Relaxed structures: HfMoSn2S8

Hydrostatic pressure was applied to HfMoSn2S8. The atoms and the lattice relaxed at each pressure.

HfMoSn2S8 (C2/m), relaxed in vdW-DF3-opt2 (Quantum ESPRESSO):
{"group": "C2/m", "cell": {"a": 12.537, "b": 7.373, "c": 6.989, "beta": 123.25}, "sites": [["Hf", "2a", 0, 0, 0], ["Mo", "2c", 0, 0, 0.5], ["S", "4i", 0.2306, 0, 0.7394], ["S", "4i", 0.2436, 0, 0.2274], ["S", "8j", 0.0001, 0.2407, 0.7392], ["Sn", "4f", 0.25, 0.25, 0.5]]}

HfMoSn2S8 (C2/m), relaxed in HSE03 (our DFT code):
{"group": "C2/m", "cell": {"a": 12.625, "b": 7.44, "c": 7.112, "beta": 123.53}, "sites": [["Hf", "2a", 0, 0, 0], ["Mo", "2c", 0, 0, 0.5], ["S", "4i", 0.2285, 0, 0.7254], ["S", "4i", 0.2434, 0, 0.2381], ["S", "8j", 0.0026, 0.2334, 0.265], ["Sn", "4f", 0.25, 0.25, 0.5]]}

HfMoSn2S8 (C2/m), at 0.5 GPa, relaxed in r2SCAN (our DFT code):
{"group": "C2/m", "cell": {"a": 12.569, "b": 7.384, "c": 7.063, "beta": 123.3}, "sites": [["Hf", "2a", 0, 0, 0], ["Mo", "2c", 0, 0, 0.5], ["S", "4i", 0.2305, 0, 0.7325], ["S", "4i", 0.2429, 0, 0.2335], ["S", "8j", 0.0023, 0.2376, 0.2634], ["Sn", "4f", 0.25, 0.25, 0.5]]}

HfMoSn2S8 (C2/m), at 0.5 GPa, relaxed in PBEsol (our DFT code):
{"group": "C2/m", "cell": {"a": 12.443, "b": 7.333, "c": 6.914, "beta": 123.06}, "sites": [["Hf", "2a", 0, 0, 0], ["Mo", "2c", 0, 0, 0.5], ["S", "4i", 0.2298, 0, 0.7389], ["S", "4i", 0.2435, 0, 0.2269], ["S", "8j", 0.0005, 0.2407, 0.2617], ["Sn", "4f", 0.25, 0.25, 0.5]]}

HfMoSn2S8 (C2/m), at 0.5 GPa, relaxed in r2SCAN+SOC (our DFT code):
{"group": "C2/m", "cell": {"a": 12.571, "b": 7.382, "c": 7.062, "beta": 123.32}, "sites": [["Hf", "2a", 0, 0, 0], ["Mo", "2c", 0, 0, 0.5], ["S", "4i", 0.2306, 0, 0.7326], ["S", "4i", 0.2429, 0, 0.2335], ["S", "8j", 0.0023, 0.2375, 0.2633], ["Sn", "4f", 0.25, 0.25, 0.5]]}

HfMoSn2S8 (C2/m), at 0.5 GPa, relaxed in HSE03 (our DFT code):
{"group": "C2/m", "cell": {"a": 12.59, "b": 7.403, "c": 7.09, "beta": 123.61}, "sites": [["Hf", "2a", 0, 0, 0], ["Mo", "2c", 0, 0, 0.5], ["S", "4i", 0.2293, 0, 0.7272], ["S", "4i", 0.2441, 0, 0.2378], ["S", "8j", 0.002, 0.2347, 0.2642], ["Sn", "4f", 0.25, 0.25, 0.5]]}

HfMoSn2S8 (C2/m), at 0.5 GPa, relaxed in HSE06 (our DFT code):
{"group": "C2/m", "cell": {"a": 12.627, "b": 7.37, "c": 7.104, "beta": 123.92}, "sites": [["Hf", "2a", 0, 0, 0], ["Mo", "2c", 0, 0, 0.5], ["S", "4i", 0.2301, 0, 0.7258], ["S", "4i", 0.2455, 0, 0.2415], ["S", "8j", 0.0018, 0.235, 0.2631], ["Sn", "4f", 0.25, 0.25, 0.5]]}

HfMoSn2S8 (C2/m), at 1 GPa, relaxed in r2SCAN (our DFT code):
{"group": "C2/m", "cell": {"a": 12.53, "b": 7.35, "c": 7.038, "beta": 123.35}, "sites": [["Hf", "2a", 0, 0, 0], ["Mo", "2c", 0, 0, 0.5], ["S", "4i", 0.2313, 0, 0.7343], ["S", "4i", 0.2436, 0, 0.2332], ["S", "8j", 0.0018, 0.2389, 0.2628], ["Sn", "4f", 0.25, 0.25, 0.5]]}

HfMoSn2S8 (C2/m), at 1 GPa, relaxed in PBEsol (our DFT code):
{"group": "C2/m", "cell": {"a": 12.4, "b": 7.296, "c": 6.889, "beta": 123.14}, "sites": [["Hf", "2a", 0, 0, 0], ["Mo", "2c", 0, 0, 0.5], ["S", "4i", 0.2307, 0, 0.7409], ["S", "4i", 0.2443, 0, 0.2265], ["S", "8j", 0.0001, 0.2423, 0.7391], ["Sn", "4f", 0.25, 0.25, 0.5]]}

HfMoSn2S8 (C2/m), at 1 GPa, relaxed in r2SCAN+SOC (our DFT code):
{"group": "C2/m", "cell": {"a": 12.532, "b": 7.349, "c": 7.038, "beta": 123.38}, "sites": [["Hf", "2a", 0, 0, 0], ["Mo", "2c", 0, 0, 0.5], ["S", "4i", 0.2313, 0, 0.7343], ["S", "4i", 0.2435, 0, 0.2332], ["S", "8j", 0.0018, 0.2389, 0.2626], ["Sn", "4f", 0.25, 0.25, 0.5]]}

HfMoSn2S8 (C2/m), at 1 GPa, relaxed in HSE03 (our DFT code):
{"group": "C2/m", "cell": {"a": 12.546, "b": 7.367, "c": 7.064, "beta": 123.64}, "sites": [["Hf", "2a", 0, 0, 0], ["Mo", "2c", 0, 0, 0.5], ["S", "4i", 0.2301, 0, 0.729], ["S", "4i", 0.2447, 0, 0.237], ["S", "8j", 0.0016, 0.2361, 0.2638], ["Sn", "4f", 0.25, 0.25, 0.5]]}

HfMoSn2S8 (C2/m), at 1 GPa, relaxed in HSE06 (our DFT code):
{"group": "C2/m", "cell": {"a": 12.59, "b": 7.338, "c": 7.082, "beta": 123.99}, "sites": [["Hf", "2a", 0, 0, 0], ["Mo", "2c", 0, 0, 0.5], ["S", "4i", 0.2309, 0, 0.7275], ["S", "4i", 0.2462, 0, 0.2412], ["S", "8j", 0.0012, 0.2362, 0.2624], ["Sn", "4f", 0.25, 0.25, 0.5]]}

HfMoSn2S8 (C2/m), at 2 GPa, relaxed in r2SCAN (our DFT code):
{"group": "C2/m", "cell": {"a": 12.456, "b": 7.29, "c": 6.993, "beta": 123.45}, "sites": [["Hf", "2a", 0, 0, 0], ["Mo", "2c", 0, 0, 0.5], ["S", "4i", 0.2326, 0, 0.7374], ["S", "4i", 0.2448, 0, 0.2326], ["S", "8j", 0.0009, 0.2415, 0.2615], ["Sn", "4f", 0.25, 0.25, 0.5]]}

HfMoSn2S8 (C2/m), at 2 GPa, relaxed in PBEsol (our DFT code):
{"group": "C2/m", "cell": {"a": 12.318, "b": 7.231, "c": 6.843, "beta": 123.29}, "sites": [["Hf", "2a", 0, 0, 0], ["Mo", "2c", 0, 0, 0.5], ["S", "4i", 0.2324, 0, 0.7447], ["S", "4i", 0.2459, 0, 0.2259], ["S", "8j", 0.0015, 0.2451, 0.7407], ["Sn", "4f", 0.25, 0.25, 0.5]]}

HfMoSn2S8 (C2/m), at 2 GPa, relaxed in vdW-DF3-opt2 (Quantum ESPRESSO):
{"group": "C2/m", "cell": {"a": 12.376, "b": 7.241, "c": 6.897, "beta": 123.51}, "sites": [["Hf", "2a", 0, 0, 0], ["Mo", "2c", 0, 0, 0.5], ["S", "4i", 0.2338, 0, 0.7465], ["S", "4i", 0.2465, 0, 0.2263], ["S", "8j", 0.0024, 0.2463, 0.7421], ["Sn", "4f", 0.25, 0.25, 0.5]]}

HfMoSn2S8 (C2/m), at 2 GPa, relaxed in r2SCAN+SOC (our DFT code):
{"group": "C2/m", "cell": {"a": 12.458, "b": 7.289, "c": 6.993, "beta": 123.48}, "sites": [["Hf", "2a", 0, 0, 0], ["Mo", "2c", 0, 0, 0.5], ["S", "4i", 0.2327, 0, 0.7375], ["S", "4i", 0.2448, 0, 0.2326], ["S", "8j", 0.0008, 0.2414, 0.2614], ["Sn", "4f", 0.25, 0.25, 0.5]]}

HfMoSn2S8 (C2/m), at 2 GPa, relaxed in HSE03 (our DFT code):
{"group": "C2/m", "cell": {"a": 12.476, "b": 7.302, "c": 7.018, "beta": 123.73}, "sites": [["Hf", "2a", 0, 0, 0], ["Mo", "2c", 0, 0, 0.5], ["S", "4i", 0.2315, 0, 0.7325], ["S", "4i", 0.2457, 0, 0.2358], ["S", "8j", 0.0006, 0.2387, 0.2627], ["Sn", "4f", 0.25, 0.25, 0.5]]}

HfMoSn2S8 (C2/m), at 2 GPa, relaxed in HSE06 (our DFT code):
{"group": "C2/m", "cell": {"a": 12.516, "b": 7.28, "c": 7.039, "beta": 124.12}, "sites": [["Hf", "2a", 0, 0, 0], ["Mo", "2c", 0, 0, 0.5], ["S", "4i", 0.2325, 0, 0.7308], ["S", "4i", 0.2473, 0, 0.2405], ["S", "8j", 0.0001, 0.2384, 0.2613], ["Sn", "4f", 0.25, 0.25, 0.5]]}
